Relaxed structures: Cd2MnS3

Biaxial strain was applied to Cd2MnS3 in the (11-20) plane. Positive strain is tensile. The atoms and the rest of the lattice relaxed, so that the only stress is the imposed one.

Cd2MnS3 (P63mc), +1% biaxial strain in the (11-20) plane, spin-polarized, not the ground state, relaxed in HSE06:
{"group": "Cmc2_1", "cell": {"a": 4.08, "b": 7.214, "c": 20.212}, "sites": [["Cd", "4a", 0, 0.3334, 0.4971], ["Cd", "4a", 0, 0.3338, 0.168], ["Mn", "4a", 0, 0.3336, 0.8338], ["S", "4a", 0, 0.3358, 0.3703], ["S", "4a", 0, 0.336, 0.7123], ["S", "4a", 0, 0.3363, 0.0414]]}

Cd2MnS3 (P63mc), +1% biaxial strain in the (11-20) plane, spin-polarized, not the ground state, relaxed in PBEsol:
{"group": "Cmc2_1", "cell": {"a": 4.013, "b": 7.101, "c": 19.921}, "sites": [["Cd", "4a", 0, 0.3335, 0.4956], ["Cd", "4a", 0, 0.3338, 0.1683], ["Mn", "4a", 0, 0.3337, 0.8341], ["S", "4a", 0, 0.3359, 0.3686], ["S", "4a", 0, 0.3362, 0.7148], ["S", "4a", 0, 0.3366, 0.0416]]}

Cd2MnS3 (P63mc), +1% biaxial strain in the (11-20) plane, spin-polarized, not the ground state, relaxed in r2SCAN:
{"group": "Cmc2_1", "cell": {"a": 4.06, "b": 7.184, "c": 20.173}, "sites": [["Cd", "4a", 0, 0.3333, 0.4964], ["Cd", "4a", 0, 0.3338, 0.1681], ["Mn", "4a", 0, 0.3337, 0.8338], ["S", "4a", 0, 0.3358, 0.3697], ["S", "4a", 0, 0.3361, 0.7134], ["S", "4a", 0, 0.3366, 0.0416]]}

Cd2MnS3 (P63mc), +2% biaxial strain in the (11-20) plane, spin-polarized, not the ground state, relaxed in HSE06:
{"group": "Cmc2_1", "cell": {"a": 4.039, "b": 7.285, "c": 20.412}, "sites": [["Cd", "4a", 0, 0.3337, 0.4969], ["Cd", "4a", 0, 0.3344, 0.1677], ["Mn", "4a", 0, 0.3339, 0.8334], ["S", "4a", 0, 0.3378, 0.3708], ["S", "4a", 0, 0.3382, 0.7126], ["S", "4a", 0, 0.3389, 0.0417]]}

Cd2MnS3 (P63mc), +2% biaxial strain in the (11-20) plane, spin-polarized, not the ground state, relaxed in PBEsol:
{"group": "Cmc2_1", "cell": {"a": 3.968, "b": 7.171, "c": 20.118}, "sites": [["Cd", "4a", 0, 0.3338, 0.4954], ["Cd", "4a", 0, 0.3344, 0.1679], ["Mn", "4a", 0, 0.3342, 0.8336], ["S", "4a", 0, 0.3382, 0.3691], ["S", "4a", 0, 0.3386, 0.715], ["S", "4a", 0, 0.3393, 0.042]]}

Cd2MnS3 (P63mc), +2% biaxial strain in the (11-20) plane, spin-polarized, not the ground state, relaxed in r2SCAN:
{"group": "Cmc2_1", "cell": {"a": 4.017, "b": 7.255, "c": 20.372}, "sites": [["Cd", "4a", 0, 0.3336, 0.4962], ["Cd", "4a", 0, 0.3345, 0.1677], ["Mn", "4a", 0, 0.3341, 0.8334], ["S", "4a", 0, 0.338, 0.3701], ["S", "4a", 0, 0.3385, 0.7137], ["S", "4a", 0, 0.3394, 0.0419]]}

Cd2MnS3 (P63mc), +3% biaxial strain in the (11-20) plane, spin-polarized, not the ground state, relaxed in HSE06:
{"group": "Cmc2_1", "cell": {"a": 4.001, "b": 7.357, "c": 20.612}, "sites": [["Cd", "4a", 0, 0.3339, 0.4967], ["Cd", "4a", 0, 0.335, 0.1674], ["Mn", "4a", 0, 0.3341, 0.8331], ["S", "4a", 0, 0.3396, 0.3712], ["S", "4a", 0, 0.34, 0.7127], ["S", "4a", 0, 0.3411, 0.042]]}

Cd2MnS3 (P63mc), +3% biaxial strain in the (11-20) plane, spin-polarized, not the ground state, relaxed in PBEsol:
{"group": "Cmc2_1", "cell": {"a": 3.927, "b": 7.242, "c": 20.315}, "sites": [["Cd", "4a", 0, 0.3341, 0.4952], ["Cd", "4a", 0, 0.3351, 0.1676], ["Mn", "4a", 0, 0.3347, 0.8331], ["S", "4a", 0, 0.34, 0.3696], ["S", "4a", 0, 0.3407, 0.7152], ["S", "4a", 0, 0.3418, 0.0423]]}

Cd2MnS3 (P63mc), +3% biaxial strain in the (11-20) plane, spin-polarized, not the ground state, relaxed in r2SCAN:
{"group": "Cmc2_1", "cell": {"a": 3.977, "b": 7.326, "c": 20.572}, "sites": [["Cd", "4a", 0, 0.3339, 0.496], ["Cd", "4a", 0, 0.3352, 0.1674], ["Mn", "4a", 0, 0.3345, 0.833], ["S", "4a", 0, 0.3398, 0.3705], ["S", "4a", 0, 0.3404, 0.7139], ["S", "4a", 0, 0.3417, 0.0422]]}

Cd2MnS3 (P63mc), +3% biaxial strain in the (11-20) plane, other dimensions held, spin-polarized, not the ground state, relaxed in HSE06:
{"group": "Cmc2_1", "cell": {"a": 4.124, "b": 7.357, "c": 20.612}, "sites": [["Cd", "4a", 0, 0.3334, 0.4973], ["Cd", "4a", 0, 0.3341, 0.1679], ["Mn", "4a", 0, 0.3335, 0.8334], ["S", "4a", 0, 0.3364, 0.3707], ["S", "4a", 0, 0.3366, 0.7121], ["S", "4a", 0, 0.3372, 0.0414]]}

Cd2MnS3 (P63mc), +3% biaxial strain in the (11-20) plane, other dimensions held, spin-polarized, not the ground state, relaxed in PBEsol:
{"group": "Cmc2_1", "cell": {"a": 4.059, "b": 7.242, "c": 20.315}, "sites": [["Cd", "4a", 0, 0.3335, 0.496], ["Cd", "4a", 0, 0.3342, 0.1683], ["Mn", "4a", 0, 0.3338, 0.8335], ["S", "4a", 0, 0.3363, 0.3691], ["S", "4a", 0, 0.3367, 0.7144], ["S", "4a", 0, 0.3374, 0.0417]]}

Cd2MnS3 (P63mc), +3% biaxial strain in the (11-20) plane, other dimensions held, spin-polarized, not the ground state, relaxed in r2SCAN:
{"group": "Cmc2_1", "cell": {"a": 4.106, "b": 7.326, "c": 20.572}, "sites": [["Cd", "4a", 0, 0.3333, 0.4967], ["Cd", "4a", 0, 0.3342, 0.168], ["Mn", "4a", 0, 0.3336, 0.8334], ["S", "4a", 0, 0.3364, 0.3701], ["S", "4a", 0, 0.3367, 0.7132], ["S", "4a", 0, 0.3375, 0.0416]]}
